Relaxed structures: Mg2ZnGa9

In Mg2ZnGa9, one Mg atom in 4 was replaced by Cd or Sn. All runs used one cell of 24 atoms, in which the atoms and the lattice relaxed.

Mg2ZnGa9 (P4/mmm), relaxed in PBEsol:
{"group": "P4/mmm", "cell": {"a": 4.121, "c": 12.327}, "sites": [["Ga", "1c", 0.5, 0.5, 0], ["Ga", "2e", 0, 0.5, 0.5], ["Ga", "2h", 0.5, 0.5, 0.3343], ["Ga", "4i", 0, 0.5, 0.161], ["Mg", "2g", 0, 0, 0.3324], ["Zn", "1a", 0, 0, 0]]}

Mg2ZnGa9 (P4/mmm), relaxed in HSE06:
{"group": "P4/mmm", "cell": {"a": 4.17, "c": 12.479}, "sites": [["Ga", "1c", 0.5, 0.5, 0], ["Ga", "2e", 0, 0.5, 0.5], ["Ga", "2h", 0.5, 0.5, 0.3349], ["Ga", "4i", 0, 0.5, 0.1621], ["Mg", "2g", 0, 0, 0.3331], ["Zn", "1a", 0, 0, 0]]}

Mg2ZnGa9 (P4/mmm), relaxed in HSE12s:
{"group": "P4/mmm", "cell": {"a": 4.172, "c": 12.485}, "sites": [["Ga", "1c", 0.5, 0.5, 0], ["Ga", "2e", 0, 0.5, 0.5], ["Ga", "2h", 0.5, 0.5, 0.3348], ["Ga", "4i", 0, 0.5, 0.1623], ["Mg", "2g", 0, 0, 0.3331], ["Zn", "1a", 0, 0, 0]]}

Cd substituting for Mg in Mg2ZnGa9 (P4/mmm), 1 in 4, relaxed in PBEsol:
{"group": "I4mm", "cell": {"a": 5.851, "c": 24.724}, "sites": [["Cd", "2a", 0, 0, 0.8345], ["Ga", "4b", 0, 0.5, 0.0006], ["Ga", "4b", 0, 0.5, 0.1659], ["Ga", "4b", 0, 0.5, 0.3328], ["Ga", "8c", 0.2475, 0.2475, 0.4205], ["Ga", "8c", 0.2487, 0.2487, 0.2491], ["Ga", "8c", 0.2495, 0.2495, 0.0804], ["Mg", "2a", 0, 0, 0.1649], ["Mg", "2a", 0, 0, 0.3337], ["Mg", "2a", 0, 0, 0.6658], ["Zn", "2a", 0, 0, 0.5024], ["Zn", "2a", 0, 0, 0.9998]]}

Cd substituting for Mg in Mg2ZnGa9 (P4/mmm), 1 in 4, relaxed in r2SCAN:
{"group": "I4mm", "cell": {"a": 5.862, "c": 24.799}, "sites": [["Cd", "2a", 0, 0, 0.8358], ["Ga", "4b", 0, 0.5, 0.0008], ["Ga", "4b", 0, 0.5, 0.1663], ["Ga", "4b", 0, 0.5, 0.3316], ["Ga", "8c", 0.2448, 0.2448, 0.4208], ["Ga", "8c", 0.2476, 0.2476, 0.0806], ["Ga", "8c", 0.2494, 0.2494, 0.2488], ["Mg", "2a", 0, 0, 0.1654], ["Mg", "2a", 0, 0, 0.333], ["Mg", "2a", 0, 0, 0.6652], ["Zn", "2a", 0, 0, 0.5043], ["Zn", "2a", 0, 0, 0.9984]]}

Cd substituting for Mg in Mg2ZnGa9 (P4/mmm), 1 in 4, relaxed in HSE06:
{"group": "I4mm", "cell": {"a": 5.928, "c": 25.044}, "sites": [["Cd", "2a", 0, 0, 0.8343], ["Ga", "4b", 0, 0.5, 0.0008], ["Ga", "4b", 0, 0.5, 0.1661], ["Ga", "4b", 0, 0.5, 0.3324], ["Ga", "8c", 0.2467, 0.2467, 0.4202], ["Ga", "8c", 0.2482, 0.2482, 0.2489], ["Ga", "8c", 0.2492, 0.2492, 0.081], ["Mg", "2a", 0, 0, 0.1651], ["Mg", "2a", 0, 0, 0.3332], ["Mg", "2a", 0, 0, 0.6661], ["Zn", "2a", 0, 0, 0.5028], ["Zn", "2a", 0, 0, 0.9995]]}

Cd substituting for Mg in Mg2ZnGa9 (P4/mmm), 1 in 4, relaxed in HSE12s:
{"group": "I4mm", "cell": {"a": 5.928, "c": 25.08}, "sites": [["Cd", "2a", 0, 0, 0.8342], ["Ga", "4b", 0, 0.5, 0.0009], ["Ga", "4b", 0, 0.5, 0.166], ["Ga", "4b", 0, 0.5, 0.3325], ["Ga", "8c", 0.2467, 0.2467, 0.4201], ["Ga", "8c", 0.2481, 0.2481, 0.2488], ["Ga", "8c", 0.2493, 0.2493, 0.0811], ["Mg", "2a", 0, 0, 0.165], ["Mg", "2a", 0, 0, 0.3333], ["Mg", "2a", 0, 0, 0.6661], ["Zn", "2a", 0, 0, 0.5027], ["Zn", "2a", 0, 0, 0.9996]]}

Sn substituting for Mg in Mg2ZnGa9 (P4/mmm), 1 in 4, relaxed in PBEsol:
24
Lattice="-4.0416 4.298 0.0087 4.0355 4.2918 -0.0055 4.0592 -0.0077 -12.4142" pbc="T T T"
Ga 6.002 2.233 -12.404
Zn 7.928 4.296 -12.307
Ga 2.094 4.276 -10.77
Ga 3.99 6.388 -10.46
Ga 3.976 2.205 -10.43
Ga 5.944 4.333 -10.378
Sn 0.475 4.272 -8.363
Ga 2.135 6.715 -8.291
Ga 2.163 1.859 -8.205
Mg 3.835 4.3 -8.249
Ga 2.003 8.546 -6.214
Ga 4.019 2.163 -6.127
Ga 3.992 6.428 -6.128
Ga 2.005 4.347 -5.946
Ga 1.973 2.243 -4.135
Mg 4.185 4.293 -4.057
Mg -0.202 4.303 -4.016
Ga 1.973 6.355 -4.025
Ga 2.065 4.26 -2.076
Ga -0.009 2.117 -2.003
Ga -0.051 6.47 -1.989
Ga -2.111 4.322 -1.779
Zn 0.081 4.3 -0.186
Ga 1.962 6.364 -0.06

Sn substituting for Mg in Mg2ZnGa9 (P4/mmm), 1 in 4, relaxed in HSE06:
24
Lattice="-4.1061 4.3437 0.0114 4.0963 4.3341 -0.0064 4.1274 -0.012 -12.5533" pbc="T T T"
Ga 6.092 2.221 -12.527
Zn 8.042 4.333 -12.452
Ga 2.122 4.303 -10.856
Ga 4.059 6.454 -10.569
Ga 4.037 2.22 -10.54
Ga 6.036 4.388 -10.494
Sn 0.518 4.32 -8.438
Ga 2.201 6.799 -8.398
Ga 2.222 1.863 -8.281
Mg 3.911 4.337 -8.329
Ga 2.019 8.614 -6.267
Ga 4.084 2.179 -6.187
Ga 4.04 6.495 -6.196
Ga 2.036 4.405 -6.01
Ga 1.996 2.251 -4.211
Mg -0.197 4.344 -4.07
Mg 4.225 4.335 -4.107
Ga 1.993 6.43 -4.056
Ga 2.089 4.281 -2.105
Ga -0.005 2.135 -2.032
Ga -0.058 6.537 -2.023
Ga -2.14 4.384 -1.836
Zn 0.075 4.346 -0.181
Ga 1.984 6.458 -0.08

Sn substituting for Mg in Mg2ZnGa9 (P4/mmm), 1 in 4, relaxed in HSE12s:
24
Lattice="-4.1128 4.3351 0.0114 4.1043 4.3268 -0.0071 4.1359 -0.0102 -12.5706" pbc="T T T"
Ga 6.105 2.207 -12.547
Zn 8.059 4.327 -12.477
Ga 2.126 4.296 -10.855
Ga 4.049 2.214 -10.555
Ga 4.066 6.446 -10.582
Ga 6.05 4.381 -10.512
Sn 0.529 4.311 -8.443
Ga 2.212 6.793 -8.41
Ga 2.236 1.853 -8.298
Mg 3.925 4.331 -8.342
Ga 2.019 8.602 -6.272
Ga 4.088 2.177 -6.197
Ga 4.048 6.485 -6.206
Ga 2.043 4.397 -6.019
Ga 1.998 2.246 -4.214
Mg -0.193 4.336 -4.081
Mg 4.226 4.33 -4.111
Ga 1.996 6.421 -4.063
Ga 2.087 4.274 -2.108
Ga -0.008 2.134 -2.034
Ga -0.058 6.524 -2.028
Ga -2.14 4.376 -1.854
Zn 0.074 4.338 -0.173
Ga 1.985 6.459 -0.08
